NaPbBr2Cl (P4/mmm)

NaPbBr2Cl was built from CsPbI3 (Pm-3m) by replacing I by Br, then replacing 33.3% of the Br by Cl in an ordered pattern, then replacing Cs by K, then replacing K by Na.

VASP relaxed the cell in PBEsol, with PBE PAW potentials (Na_pv, Cl, Br, Pb_d), a 450 eV cutoff, Gaussian smearing of 0.02 eV. That geometry also served for G0W0@PBE (ABINIT). A copy was also relaxed with the machine-learned potential PET-OMat-S.

Computing times, on virtual CPUs of a shared server
Method | k-points | One run
PBEsol (VASP) | 5×5×5 | not given
LAK (VASP) | 5×5×5 | not given
HSE06@PBE (GPAW) | 3×3×3 | 44 s on 2 CPUs
G0W0@PBE (ABINIT) | 2×2×2 | not given
PET-OMat-S | n/a | under 1 s on 1 CPU
One run is the wall time to compute the 5-atom cell from scratch, at fixed geometry with those k-points, plus any analysis of its bands, orbitals and charges, which differs between methods.

A machine-learned potential finds that this structure, once disturbed, distorts and gains at least 196 meV per atom. The G0W0@PBE gap is rough, as its k-mesh is coarse. Spin-orbit coupling is left out of the properties listed below, though the crystal holds Pb. The formation energy's elemental references include the Br2 molecule.

Property | PBEsol | G0W0@PBE | PET-OMat-S
Band gap (eV) | 1.41 | 2.35 | n/a
Formation energy (eV/atom) | −1.134 | n/a | −1.210
Volume per atom (Å³) | 37.86 | n/a | 40.15
Bulk modulus (GPa) | 23 | n/a | 20
Harmonic-mean hole mass (m_e) | 0.14 | n/a | n/a

In PBEsol the gap is direct; the valence edge is mainly Br p and Pb s; the conduction edge is mainly Pb p.

At 0 K, PBEsol finds it unstable, with imaginary vibration at the zone centre (down to 90i cm⁻¹).

The crystal is tetragonal (P4/mmm). Its primitive cell in extended XYZ format, in Å:
5
Lattice="5.8457 0 0 0 5.8457 0 0 0 5.5399" pbc="T T T"
Cl 0 0 2.77
Br 0 2.923 0
Br 2.923 0 0
Na 2.923 2.923 2.77
Pb 0 0 0

Pb has 4 Br at 2.92 and 2 Cl at 2.77 Å.